Orthorhombic Fe5Co2Pd2Ni from first principles

The starting structure is that of CoFe (Pm-3m), with 1/5 of the Co replaced by Ni and 2/5 of the Co replaced by Pd in one ordered arrangement.

How was it computed?
We optimised the atoms and lattice with plane-wave PBEsol in VASP, keeping the symmetry. For comparison we relaxed it with the machine-learned potential MACE-MPA-0.

Computing times, on virtual CPUs of a shared Intel Xeon server
Method | k-points | One run
PBEsol (VASP) | 13×8×8 | 3 min on 16 CPUs
MACE-MPA-0 | n/a | under 1 s on 1 CPU
One run is the wall time to compute the 10-atom cell from scratch, at fixed geometry with those k-points, plus any analysis of its bands, orbitals and charges, which differs between methods.

A machine-learned potential finds that this structure, once disturbed, distorts and gains at least 19 meV per atom. The density of states is a broadened average over interpolated bands, and can be 20% or more from the value at the Fermi level itself. The spins were started parallel, and another order may lie lower. The k-mesh alone can make changes of about 3% in the density of states, so its trend here is hardly resolved.

What does the calculation predict?
Property | PBEsol | MACE-MPA-0
Formation energy (eV/atom) | 0.046 | 0.030
Spin moment per atom (μB) | 1.85 | n/a
Volume per atom (Å³) | 11.92 | 12.69
Density of states at E_F (states/eV per atom) | 0.84 | n/a

It has no band gap in PBEsol.

What is known of its stability?
At 0 K, MACE-MPA-0 finds it unstable, with imaginary vibration at the zone centre (down to 43i cm⁻¹). In PBEsol it is unstable against its elements.

Where are the atoms?
The crystal is orthorhombic (Amm2). Its primitive cell in extended XYZ format, in Å:
10
Lattice="2.6866 0 0 0 0 -4.1404 0 10.7133 2.0702" pbc="T T T"
Fe 0 0.013 0
Fe 0 8.523 0
Fe 0 6.491 -2.07
Fe 0 4.69 0
Fe 0 1.729 -2.07
Co 1.343 8.593 -2.07
Co 1.343 6.625 0
Ni 1.343 10.435 0
Pd 1.343 4.108 -2.07
Pd 1.343 2.359 0